Computed properties of Ag6InAu (P4/mmm)

Ag6InAu was modelled from Ag6InSn (P4/mmm; itself made from Ag3In by substitution) by replacing Sn by Au.

PBEsol: plane-wave DFT (VASP), gave the structure
PET-OMAD-S: machine-learned potential, relaxed for itself

Computing times, on virtual CPUs of a shared server
Method | k-points | One run
PBEsol (VASP) | 8×8×4 | 1.8 min on 1 CPU
PET-OMAD-S | n/a | under 1 s on 1 CPU
One run is the wall time to compute the 8-atom cell from scratch, at fixed geometry with those k-points, plus any analysis of its bands, orbitals and charges, which differs between methods.

The density of states is a broadened average over interpolated bands, and can be 20% or more from the value at the Fermi level itself.

Method | Formation energy (eV/atom) | Volume per atom (Å³) | Bulk modulus (GPa) | Density of states at E_F (states/eV per atom)
PBEsol | −0.054 | 17.20 | n/a | 0.27
PET-OMAD-S | −0.044 | 17.19 | 112 | n/a

It has no band gap in PBEsol.

At 0 K, PET-OMAD-S finds no imaginary vibration in a supercell of 32 atoms.

The crystal is tetragonal (P4/mmm). Its primitive cell in extended XYZ format, in Å:
8
Lattice="4.1345 0 0 0 4.1345 0 0 0 8.0509" pbc="T T T"
Ag 2.067 2.067 0
Ag 2.067 0 2.053
Ag 0 2.067 2.053
Ag 2.067 2.067 4.025
Ag 2.067 0 5.998
Ag 0 2.067 5.998
In 0 0 0
Au 0 0 4.025